Relaxed structures: Pd3Ag2CuSn2

The amount of As in Pd3Ag2CuSn2 was varied, by putting it in place of one Sn atom (site 1 of 2) in cells of 32 and 16 atoms. In each cell the atoms and the lattice relaxed.

As substituting for Sn (site 1 of 2) in Pd3Ag2CuSn2 (Pmm2), 12.5% As, relaxed in r2SCAN:
{"group": "Imm2", "cell": {"a": 9.313, "b": 11.532, "c": 9.779}, "sites": [["Ag", "4d", 0, 0.1218, 0.5875], ["Ag", "4d", 0, 0.1227, 0.0791], ["Ag", "4d", 0, 0.3764, 0.5811], ["Ag", "4d", 0, 0.3771, 0.0843], ["As", "2a", 0, 0, 0.841], ["Cu", "4c", 0.2494, 0, 0.1624], ["Cu", "4c", 0.2495, 0, 0.6644], ["Pd", "4d", 0, 0.2486, 0.3289], ["Pd", "4d", 0, 0.2555, 0.8305], ["Pd", "8e", 0.2485, 0.1217, 0.418], ["Pd", "8e", 0.2487, 0.1213, 0.9142], ["Sn", "2a", 0, 0, 0.3366], ["Sn", "2b", 0, 0.5, 0.337], ["Sn", "2b", 0, 0.5, 0.8362], ["Sn", "8e", 0.2493, 0.2505, 0.6709]]}

As substituting for Sn (site 1 of 2) in Pd3Ag2CuSn2 (Pmm2), 12.5% As, relaxed in PBEsol:
{"group": "Imm2", "cell": {"a": 9.231, "b": 11.406, "c": 9.733}, "sites": [["Ag", "4d", 0, 0.1219, 0.5867], ["Ag", "4d", 0, 0.1227, 0.0798], ["Ag", "4d", 0, 0.3762, 0.5819], ["Ag", "4d", 0, 0.3769, 0.084], ["As", "2a", 0, 0, 0.8399], ["Cu", "4c", 0.2486, 0, 0.6639], ["Cu", "4c", 0.249, 0, 0.1609], ["Pd", "4d", 0, 0.2489, 0.3304], ["Pd", "4d", 0, 0.2533, 0.8317], ["Pd", "8e", 0.2488, 0.1217, 0.9152], ["Pd", "8e", 0.249, 0.1221, 0.4174], ["Sn", "2a", 0, 0, 0.3357], ["Sn", "2b", 0, 0.5, 0.3363], ["Sn", "2b", 0, 0.5, 0.8355], ["Sn", "8e", 0.2492, 0.2499, 0.6709]]}

As substituting for Sn (site 1 of 2) in Pd3Ag2CuSn2 (Pmm2), 25% As, relaxed in r2SCAN:
{"group": "Fmm2", "cell": {"a": 9.297, "b": 11.603, "c": 9.682}, "sites": [["Ag", "8c", 0, 0.1221, 0.5888], ["Ag", "8c", 0, 0.1222, 0.0782], ["As", "4a", 0, 0, 0.8392], ["Cu", "8d", 0.2488, 0, 0.1636], ["Pd", "8c", 0, 0.2411, 0.3302], ["Pd", "16e", 0.247, 0.1206, 0.9151], ["Sn", "4a", 0, 0, 0.3387], ["Sn", "8b", 0.25, 0.25, 0.17]]}

As substituting for Sn (site 1 of 2) in Pd3Ag2CuSn2 (Pmm2), 25% As, relaxed in PBEsol:
{"group": "Fmm2", "cell": {"a": 9.204, "b": 11.449, "c": 9.661}, "sites": [["Ag", "8c", 0, 0.1223, 0.5875], ["Ag", "8c", 0, 0.1223, 0.0793], ["As", "4a", 0, 0, 0.8381], ["Cu", "8d", 0.2495, 0, 0.1627], ["Pd", "8c", 0, 0.2442, 0.3315], ["Pd", "16e", 0.2471, 0.1211, 0.9155], ["Sn", "4a", 0, 0, 0.3375], ["Sn", "8b", 0.25, 0.25, 0.1702]]}
